Nb2GeS (Imm2)

The starting structure is that of NbP (I4_1md), with P replaced by equal parts of Ge and S in one ordered arrangement.

GPAW relaxed the cell in PBEsol, with GPAW's PBE PAW data sets, plane waves to 450 eV, Gaussian smearing of 0.1 eV. A copy was also relaxed with the machine-learned potential PET-OMat-S.

Computing times, on virtual CPUs of a shared server
Method | k-points | One run
PBEsol (GPAW) | 12×12×12 | 3.7 min on 2 CPUs
PET-OMat-S | n/a | under 1 s on 1 CPU
One run is the wall time to compute the 4-atom cell from scratch, at fixed geometry with those k-points, plus any analysis of its bands, orbitals and charges, which differs between methods.

The density of states is a broadened average over interpolated bands, and can be 20% or more from the value at the Fermi level itself. The orbitals' densities at the program's own Fermi level add up to more than the PBEsol density of states. Two such values in three are over 10% too low, and some by half. The formation energy's elemental references include the S8 molecule. The Fermi velocity is from interpolated bands, which at times puts it 10 to 20% too low.

Property | PBEsol | PET-OMat-S
Formation energy (eV/atom) | −0.790 | −0.616
Volume per atom (Å³) | 16.14 | 16.87
Bulk modulus (GPa) | n/a | 162
Density of states at E_F (states/eV per atom) | 0.20 | n/a
Mean Fermi velocity (10⁵ m/s) | 3.4 | n/a

It has no band gap in PBEsol, and the states at the Fermi level are mainly Nb d.

At 0 K, PET-OMat-S finds no imaginary vibration in a supercell of 16 atoms.

data_Nb2GeS
_symmetry_space_group_name_H-M 'Imm2'
_symmetry_Int_Tables_number 44
_cell_length_a 3.282
_cell_length_b 3.468
_cell_length_c 11.345
_cell_angle_alpha 90
_cell_angle_beta 90
_cell_angle_gamma 90
loop_
_atom_site_label
_atom_site_fract_x
_atom_site_fract_y
_atom_site_fract_z
S1 0 0 0.9182
Ge1 0.5 0 0.1671
Nb1 0 0 0.495
Nb2 0 0.5 0.2544